Relaxed structures: VNbO4

A uniaxial stress strained VNbO4 along [001]. Positive strain is tensile. The atoms and the rest of the lattice relaxed, so that the only stress is the imposed one.

VNbO4 (I-4m2), -0.75% uniaxial strain along [001], spin-polarized, relaxed in PBE (VASP):
{"group": "I-4m2", "cell": {"a": 3.892, "c": 9.771}, "sites": [["Nb", "2d", 0, 0.5, 0.75], ["O", "4e", 0, 0, 0.2106], ["O", "4f", 0, 0.5, 0.544], ["V", "2a", 0, 0, 0]]}

VNbO4 (I-4m2), -1.5% uniaxial strain along [001], spin-polarized, relaxed in PBE (VASP):
{"group": "I-4m2", "cell": {"a": 3.9, "c": 9.697}, "sites": [["Nb", "2d", 0, 0.5, 0.75], ["O", "4e", 0, 0, 0.2115], ["O", "4f", 0, 0.5, 0.5427], ["V", "2a", 0, 0, 0]]}

VNbO4 (I-4m2), -2.25% uniaxial strain along [001], spin-polarized, relaxed in PBE (VASP):
{"group": "I-4m2", "cell": {"a": 3.907, "c": 9.623}, "sites": [["Nb", "2d", 0, 0.5, 0.75], ["O", "4e", 0, 0, 0.2125], ["O", "4f", 0, 0.5, 0.5414], ["V", "2a", 0, 0, 0]]}

VNbO4 (I-4m2), -2.25% uniaxial strain along [001], other dimensions held, spin-polarized, relaxed in PBE (VASP):
{"group": "I-4m2", "cell": {"a": 3.885, "c": 9.623}, "sites": [["Nb", "2d", 0, 0.5, 0.75], ["O", "4e", 0, 0, 0.2121], ["O", "4f", 0, 0.5, 0.5413], ["V", "2a", 0, 0, 0]]}
